Relaxed structures: ZnSnP2

One point defect at a time was put into ZnSnP2: P-on-Zn antisite; Sn vacancy; Zn-on-Sn antisite. The perfect cell has 32 atoms. Its lattice was held, and the atoms relaxed.

A neutral P-on-Zn antisite in ZnSnP2 (P-4m2), 32-atom cell, relaxed in PBE:
{"group": "I-42m", "cell": {"a": 11.434, "c": 11.358}, "sites": [["P", "2a", 0, 0, 0], ["P", "8i", 0.1256, 0.1256, 0.1164], ["P", "8i", 0.1261, 0.1261, 0.6108], ["P", "16j", 0.1235, 0.3744, 0.8882], ["Sn", "16j", 0.0016, 0.2516, 0.7472], ["Zn", "2b", 0, 0, 0.5], ["Zn", "4c", 0, 0.5, 0], ["Zn", "8i", 0.2494, 0.2494, 0.997]]}

A neutral Sn vacancy in ZnSnP2 (P-4m2), 32-atom cell, spin-polarized, relaxed in PBE:
{"group": "I-42m", "cell": {"a": 11.434, "c": 11.358}, "sites": [["P", "8i", 0.1216, 0.1216, 0.134], ["P", "8i", 0.1249, 0.1249, 0.6372], ["P", "16j", 0.1259, 0.3739, 0.8625], ["Sn", "2b", 0, 0, 0.5], ["Sn", "4c", 0, 0.5, 0], ["Sn", "8i", 0.247, 0.247, 0.0033], ["Zn", "16j", 0.0011, 0.2471, 0.247]]}

A neutral Zn-on-Sn antisite in ZnSnP2 (P-4m2), 32-atom cell, relaxed in PBE:
{"group": "I-42m", "cell": {"a": 11.434, "c": 11.358}, "sites": [["P", "8i", 0.1179, 0.1179, 0.1297], ["P", "8i", 0.1254, 0.1254, 0.6371], ["P", "16j", 0.1253, 0.374, 0.863], ["Sn", "2b", 0, 0, 0.5], ["Sn", "4c", 0, 0.5, 0], ["Sn", "8i", 0.2462, 0.2462, 0.0035], ["Zn", "2a", 0, 0, 0], ["Zn", "16j", 0.0036, 0.247, 0.2475]]}
